FePd2PtNi4 (Pm)

FePd2PtNi4 was built from FeCo2PtNi4 (Pmmm; itself made from Ni3Fe by substitution) by replacing Co by Pd, then rearranging the Fe and Pt atoms into a pattern of space group Pm.

We optimised the atoms and lattice with plane-wave r2SCAN in our DFT code, keeping the symmetry. For comparison we relaxed it with PBEsol (our DFT code) and the machine-learned potential MACE-MPA-0.

Computing times, on virtual CPUs of a shared AMD EPYC server
Method | k-points | One run
r2SCAN (our DFT code) | 7×5×5 | 3.6 min on 12 CPUs
r2SCAN (VASP) | 7×5×5 | not given
PBEsol (our DFT code) | 7×5×5 | 4.1 min on 4 CPUs
r2SCAN (our DFT code, second run) | 7×5×5 | 5.7 min on 6 CPUs
MACE-MPA-0 | n/a | under 1 s on 1 CPU
One run is the wall time to compute the 24-atom cell from scratch, at fixed geometry with those k-points, plus any analysis of its bands, orbitals and charges, which differs between methods.

r2SCAN tends to overstate a metal's moments. The spins were started parallel, and another order may lie lower.

Monoclinic, Pm (No. 6), with a = 5.193 Å, b = 7.478 Å, c = 8.098 Å, β = 106.2°
Fe 1b (0.003, 1/2, 0.003), 1b (0.661, 1/2, 0.332), 1a (0.003, 0, 0.998)
Pt 1b (0.338, 1/2, 0.664), 1a (0.658, 0, 0.335), 1a (0.340, 0, 0.667)
Pd 2c (0.325, 0.255, 0.163), 2c (0.993, 0.254, 0.497), 2c (0.683, 0.251, 0.841)
Ni 2c (0.172, 0.250, 0.837), 2c (0.830, 0.257, 0.166), 2c (0.497, 0.255, 0.497), 1a (0.502, 0, 0.002), 1a (0.150, 0, 0.322), 1a (0.846, 0, 0.674), 1b (0.507, 1/2, 0.004), 1b (0.152, 1/2, 0.326), 1b (0.841, 1/2, 0.672)

Property | r2SCAN | PBEsol | MACE-MPA-0
Formation energy (eV/atom) | −0.067 | −0.031 | −0.037
Spin moment per atom (μB) | 0.94 | 0.82 | n/a
Volume per atom (Å³) | 12.58 | 12.29 | 12.93
Bulk modulus (GPa) | n/a | n/a | 196

It has no band gap in r2SCAN, and the states at the Fermi level are mainly Ni d.

At 0 K, MACE-MPA-0 finds no imaginary vibration in a supercell of 48 atoms. In r2SCAN another ordering, of space group Pmmm, lies 2 meV/atom lower.